InZr3C2 (P63/mmc)

This crystal was derived from MgZr3C2 (P63/mmc; itself a constructed crystal) by replacing Mg by Cd, then replacing Cd by In.

Structure relaxed by r2SCAN in the program VASP. Relaxed separately: PBEsol (GPAW) and the machine-learned potential PET-OMat-S.

Computing times, on virtual CPUs of a shared AMD EPYC server
Method | k-points | One run
r2SCAN (VASP) | 11×11×2 | not given
r2SCAN (GPAW) | 11×11×2 | 6.5 min on 8 CPUs
PBEsol (GPAW) | 11×11×2 | 5 min on 4 CPUs
MS-PBEl (VASP) | 11×11×2 | not given
PET-OMat-S | n/a | 1 s on 1 CPU
One run is the wall time to compute the 12-atom cell from scratch, at fixed geometry with those k-points, plus any analysis of its bands, orbitals and charges, which differs between methods.

The formation energy's elemental references include diamond-cubic C. The density of states is a broadened average over interpolated bands, and can be 20% or more from the value at the Fermi level itself.

The crystal is hexagonal (P63/mmc). Its primitive cell in extended XYZ format, in Å:
12
Lattice="3.3642 0 0 -1.6821 2.9135 0 0 0 20.3854" pbc="T T T"
C 0 1.942 11.608
C 1.682 0.971 8.777
C 1.682 0.971 1.415
C 0 1.942 18.97
In 0 0 5.096
In 0 0 15.289
Zr 0 0 0
Zr 0 0 10.193
Zr 0 1.942 2.573
Zr 1.682 0.971 17.813
Zr 1.682 0.971 12.765
Zr 0 1.942 7.62

Property | r2SCAN | PBEsol | PET-OMat-S
Formation energy (eV/atom) | −0.965 | −0.877 | −0.830
Volume per atom (Å³) | 16.65 | 16.12 | 16.71
Bulk modulus (GPa) | n/a | n/a | 128
Density of states within 0.4 eV of E_F (states/eV per atom) | 0.26 | 0.29 | n/a

It has no band gap in r2SCAN, and the states at the Fermi level are mainly Zr d.

The measured lattice constant a is 3.352 Å (quoted by Luo et al., 2024), while r2SCAN gives 3.364 Å. The measured lattice constant c is 20.252 Å (quoted by Luo et al., 2024), while r2SCAN gives 20.385 Å. The measured volume per atom is 16.42 Å³ (quoted by Luo et al., 2024), while r2SCAN gives 16.65 Å³.

At 0 K, PET-OMat-S finds no imaginary vibration in a supercell of 48 atoms.